Relaxed structures: Hf3ZrNb4N8

One point defect at a time was put into Hf3ZrNb4N8: N vacancy (next to 3 Hf and 3 Nb); Hf-on-Nb antisite (site 2 of 2); Zr-on-Hf antisite. The perfect cell has 32 atoms. Its lattice was held, and the atoms relaxed.

A neutral N vacancy (next to 3 Hf and 3 Nb) in Hf3ZrNb4N8 (P-6m2), 32-atom cell, relaxed in r2SCAN:
{"group": "P3m1", "cell": {"a": 6.092, "c": 11.102}, "sites": [["Hf", "3d", 0.5003, 0.0007, 0.748], ["Hf", "3d", 0.5019, 0.0037, 0.2517], ["N", "1b", "1/3", "2/3", 0.1223], ["N", "1b", "1/3", "2/3", 0.6174], ["N", "1b", "1/3", "2/3", 0.8773], ["N", "3d", 0.3342, 0.1671, 0.1213], ["N", "3d", 0.3358, 0.1679, 0.8785], ["N", "3d", 0.3369, 0.1685, 0.6221], ["N", "3d", 0.3381, 0.1691, 0.3807], ["Nb", "1c", "2/3", "1/3", 0.4994], ["Nb", "1c", "2/3", "1/3", 0.9995], ["Nb", "3d", 0.1645, 0.3289, 0.4981], ["Nb", "3d", 0.1668, 0.3336, 0.0004], ["Zr", "1a", 0, 0, 0.2539], ["Zr", "1a", 0, 0, 0.7491]]}

A neutral N vacancy (next to 3 Hf and 3 Nb) in Hf3ZrNb4N8 (P-6m2), 32-atom cell, relaxed in PBEsol:
{"group": "P3m1", "cell": {"a": 6.063, "c": 10.994}, "sites": [["Hf", "3d", 0.5001, 0.0003, 0.748], ["Hf", "3d", 0.5016, 0.0032, 0.2514], ["N", "1b", "1/3", "2/3", 0.1223], ["N", "1b", "1/3", "2/3", 0.6166], ["N", "1b", "1/3", "2/3", 0.8778], ["N", "3d", 0.3345, 0.1672, 0.1209], ["N", "3d", 0.3354, 0.1677, 0.8788], ["N", "3d", 0.3366, 0.1683, 0.622], ["N", "3d", 0.3375, 0.1687, 0.3807], ["Nb", "1c", "2/3", "1/3", 0.4993], ["Nb", "1c", "2/3", "1/3", 0.9992], ["Nb", "3d", 0.1644, 0.3288, 0.4988], ["Nb", "3d", 0.1668, 0.3336, 0.0006], ["Zr", "1a", 0, 0, 0.2536], ["Zr", "1a", 0, 0, 0.7492]]}

A neutral Hf-on-Nb antisite (site 2 of 2) in Hf3ZrNb4N8 (P-6m2), 32-atom cell, relaxed in r2SCAN:
{"group": "P-6m2", "cell": {"a": 6.092, "c": 11.102}, "sites": [["Hf", "1e", "2/3", "1/3", 0], ["Hf", "6n", 0.0002, 0.5001, 0.2493], ["N", "2h", "1/3", "2/3", 0.1227], ["N", "2h", "1/3", "2/3", 0.3779], ["N", "6n", 0.3332, 0.1666, 0.1225], ["N", "6n", 0.3371, 0.1685, 0.379], ["Nb", "1f", "2/3", "1/3", 0.5], ["Nb", "3j", 0.1667, 0.3334, 0], ["Nb", "3k", 0.1666, 0.3333, 0.5], ["Zr", "2g", 0, 0, 0.2494]]}

A neutral Hf-on-Nb antisite (site 2 of 2) in Hf3ZrNb4N8 (P-6m2), 32-atom cell, relaxed in PBEsol:
{"group": "P-6m2", "cell": {"a": 6.063, "c": 10.994}, "sites": [["Hf", "1e", "2/3", "1/3", 0], ["Hf", "6n", 0, 0.5, 0.2493], ["N", "2h", "1/3", "2/3", 0.1221], ["N", "2h", "1/3", "2/3", 0.3784], ["N", "6n", 0.3322, 0.1661, 0.1223], ["N", "6n", 0.3366, 0.1683, 0.3793], ["Nb", "1f", "2/3", "1/3", 0.5], ["Nb", "3j", 0.1665, 0.3331, 0], ["Nb", "3k", 0.1666, 0.3332, 0.5], ["Zr", "2g", 0, 0, 0.2497]]}

A neutral Zr-on-Hf antisite in Hf3ZrNb4N8 (P-6m2), 32-atom cell, relaxed in r2SCAN:
{"group": "Amm2", "cell": {"a": 11.102, "b": 6.092, "c": 10.551}, "sites": [["Hf", "2a", 0, 0, 0.6667], ["Hf", "4d", 0, 0.2499, 0.9167], ["Hf", "4e", 0.5, 0.2499, 0.4165], ["N", "4c", 0.1279, 0, 0.5002], ["N", "4c", 0.1288, 0, 0.9985], ["N", "4c", 0.3709, 0, 0.4983], ["N", "4c", 0.3711, 0, 0.9985], ["N", "8f", 0.1287, 0.2474, 0.7507], ["N", "8f", 0.3701, 0.2497, 0.2516], ["Nb", "4c", 0.2492, 0, 0.3333], ["Nb", "4c", 0.25, 0, 0.8333], ["Nb", "8f", 0.25, 0.2499, 0.0834], ["Zr", "2a", 0, 0, 0.1666], ["Zr", "2b", 0.5, 0, 0.1667], ["Zr", "2b", 0.5, 0, 0.6666]]}

A neutral Zr-on-Hf antisite in Hf3ZrNb4N8 (P-6m2), 32-atom cell, relaxed in PBEsol:
{"group": "Amm2", "cell": {"a": 10.994, "b": 6.063, "c": 10.502}, "sites": [["Hf", "2b", 0.5, 0, 0.6667], ["Hf", "4d", 0, 0.2499, 0.4165], ["Hf", "4e", 0.5, 0.2498, 0.9167], ["N", "4c", 0.1291, 0, 0.9987], ["N", "4c", 0.1293, 0, 0.4985], ["N", "4c", 0.3709, 0, 0.9987], ["N", "4c", 0.3718, 0, 0.5002], ["N", "8f", 0.1299, 0.2497, 0.2514], ["N", "8f", 0.3711, 0.2478, 0.7505], ["Nb", "4c", 0.25, 0, 0.8333], ["Nb", "4c", 0.2507, 0, 0.3332], ["Nb", "8f", 0.25, 0.2499, 0.0834], ["Zr", "2a", 0, 0, 0.1668], ["Zr", "2a", 0, 0, 0.6667], ["Zr", "2b", 0.5, 0, 0.1666]]}
